Crystal record: Sb4As2SeS2 (P1)

Sb4As2SeS2 was derived from Sb4As2Se3 (C2/m) by replacing 66.7% of the Se by S in an ordered pattern, then rearranging the Se and S atoms into a pattern of space group P1.

Method
VASP relaxed the cell in PBEsol, with PBE PAW potentials (S, As, Se, Sb), a 370 eV cutoff, Gaussian smearing of 0.1 eV. A copy was also relaxed with the machine-learned potential PET-OMAD-S.

Computing times, on virtual CPUs of a shared Intel Xeon server
Method | k-points | One run
PBEsol (VASP) | 5×5×4 | 4.5 min on 4 CPUs
r2SCAN (VASP) | 5×5×4 | 6.2 min on 6 CPUs
MS-B86bl (VASP) | 5×5×4 | 5 min on 6 CPUs
HSEsol (VASP) | 3×3×2 | 10 min on 16 CPUs
PET-OMAD-S | n/a | under 1 s on 1 CPU
One run is the wall time to compute the 18-atom cell from scratch, at fixed geometry with those k-points, plus any analysis of its bands, orbitals and charges, which differs between methods.

The formation energy's elemental references include the S8 molecule.

Structure
The crystal is triclinic (P1). Its primitive cell in fractional coordinates:
a, b, c = 6.996, 7.863, 9.124 Å; α, β, γ = 102.42°, 82.51°, 73.69°
As 0.7541 0.9116 0.4117
As 0.7594 0.4165 0.4109
As 0.216 0.0937 0.5887
As 0.2172 0.5919 0.5871
Se 0.0082 0.996 0.9938
Se 0.4124 0.1946 0.1909
S 0.0098 0.4942 0.9868
S 0.4194 0.6885 0.1751
S 0.5901 0.3036 0.8046
S 0.5836 0.8056 0.8062
Sb 0.945 0.9354 0.6894
Sb 0.9467 0.4378 0.6967
Sb 0.0342 0.0735 0.3305
Sb 0.0416 0.5731 0.3272
Sb 0.3322 0.1424 0.8911
Sb 0.3343 0.6371 0.8928
Sb 0.6968 0.8456 0.1078
Sb 0.6989 0.359 0.1085

Properties
Formation energy (eV/atom): PBEsol gives −0.090, PET-OMAD-S gives −0.093
Volume per atom (Å³): PBEsol gives 25.59, PET-OMAD-S gives 26.85
Bulk modulus (GPa): PET-OMAD-S gives 17

It has no band gap in PBEsol.

Stability
At 0 K, PET-OMAD-S finds no imaginary vibration in a supercell of 72 atoms. In PBEsol another ordering, of space group P1, lies 3 meV/atom lower.